Relaxed structures: MgCN2

In MgCN2, one Mg atom in 13 was replaced by Ge, Mo or W. All runs used one cell of 52 atoms, in which the atoms and the lattice relaxed.

Ge substituting for Mg in MgCN2 (R-3m), 1 in 13, relaxed in r2SCAN:
{"group": "R-3", "cell": {"a": 11.845, "c": 14.169}, "sites": [["C", "3b", 0, 0, 0.5], ["C", "18f", 0.0257, 0.4368, 0.1663], ["C", "18f", 0.0527, 0.8677, 0.8315], ["Ge", "3a", 0, 0, 0], ["Mg", "18f", 0.0222, 0.4328, 0.6672], ["Mg", "18f", 0.0505, 0.8716, 0.334], ["N", "6c", 0, 0, 0.4137], ["N", "18f", 0.0255, 0.4376, 0.08], ["N", "18f", 0.0258, 0.4361, 0.2527], ["N", "18f", 0.0495, 0.8728, 0.7455], ["N", "18f", 0.0557, 0.8628, 0.9179]]}

Ge substituting for Mg in MgCN2 (R-3m), 1 in 13, relaxed in PBEsol:
{"group": "R-3", "cell": {"a": 11.825, "c": 14.189}, "sites": [["C", "3b", 0, 0, 0.5], ["C", "18f", 0.0258, 0.4367, 0.1663], ["C", "18f", 0.0527, 0.8679, 0.8317], ["Ge", "3a", 0, 0, 0], ["Mg", "18f", 0.0224, 0.433, 0.6671], ["Mg", "18f", 0.0505, 0.8716, 0.3339], ["N", "6c", 0, 0, 0.4134], ["N", "18f", 0.0255, 0.4375, 0.0796], ["N", "18f", 0.0258, 0.4361, 0.253], ["N", "18f", 0.0496, 0.8729, 0.7453], ["N", "18f", 0.0554, 0.8636, 0.9184]]}

Mo substituting for Mg in MgCN2 (R-3m), 1 in 13, spin-polarized, relaxed in r2SCAN:
{"group": "R-3", "cell": {"a": 11.745, "c": 14.201}, "sites": [["C", "3b", 0, 0, 0.5], ["C", "18f", 0.0239, 0.589, 0.167], ["C", "18f", 0.0514, 0.1796, 0.831], ["Mg", "18f", 0.0267, 0.5901, 0.6675], ["Mg", "18f", 0.0514, 0.1802, 0.3347], ["Mo", "3a", 0, 0, 0], ["N", "6c", 0, 0, 0.4139], ["N", "18f", 0.0237, 0.5891, 0.2532], ["N", "18f", 0.0247, 0.5893, 0.0808], ["N", "18f", 0.0513, 0.1794, 0.7449], ["N", "18f", 0.0515, 0.1793, 0.9174]]}

Mo substituting for Mg in MgCN2 (R-3m), 1 in 13, spin-polarized, relaxed in PBEsol:
{"group": "R-3", "cell": {"a": 11.706, "c": 14.233}, "sites": [["C", "3b", 0, 0, 0.5], ["C", "18f", 0.0233, 0.4343, 0.1671], ["C", "18f", 0.0511, 0.873, 0.8308], ["Mg", "18f", 0.0277, 0.4376, 0.6676], ["Mg", "18f", 0.0516, 0.8711, 0.3348], ["Mo", "3a", 0, 0, 0], ["N", "6c", 0, 0, 0.4136], ["N", "18f", 0.0231, 0.4342, 0.2536], ["N", "18f", 0.0245, 0.4347, 0.0808], ["N", "18f", 0.0504, 0.8748, 0.9176], ["N", "18f", 0.0516, 0.8716, 0.7445]]}

W substituting for Mg in MgCN2 (R-3m), 1 in 13, spin-polarized, relaxed in r2SCAN:
{"group": "R-3", "cell": {"a": 11.724, "c": 14.217}, "sites": [["C", "3b", 0, 0, 0.5], ["C", "18f", 0.0232, 0.4343, 0.1672], ["C", "18f", 0.0512, 0.8727, 0.8306], ["Mg", "18f", 0.0272, 0.437, 0.6677], ["Mg", "18f", 0.0515, 0.8711, 0.3349], ["N", "6c", 0, 0, 0.4139], ["N", "18f", 0.023, 0.4343, 0.2534], ["N", "18f", 0.0243, 0.4348, 0.0811], ["N", "18f", 0.0504, 0.8746, 0.9171], ["N", "18f", 0.0516, 0.8714, 0.7446], ["W", "3a", 0, 0, 0]]}

W substituting for Mg in MgCN2 (R-3m), 1 in 13, spin-polarized, relaxed in PBEsol:
{"group": "R-3", "cell": {"a": 11.687, "c": 14.254}, "sites": [["C", "3b", 0, 0, 0.5], ["C", "18f", 0.0224, 0.4337, 0.1674], ["C", "18f", 0.0509, 0.8737, 0.8303], ["Mg", "18f", 0.028, 0.4378, 0.6678], ["Mg", "18f", 0.0517, 0.871, 0.3351], ["N", "6c", 0, 0, 0.4137], ["N", "18f", 0.0222, 0.4338, 0.2538], ["N", "18f", 0.024, 0.4343, 0.0811], ["N", "18f", 0.0493, 0.8771, 0.917], ["N", "18f", 0.052, 0.8711, 0.7441], ["W", "3a", 0, 0, 0]]}
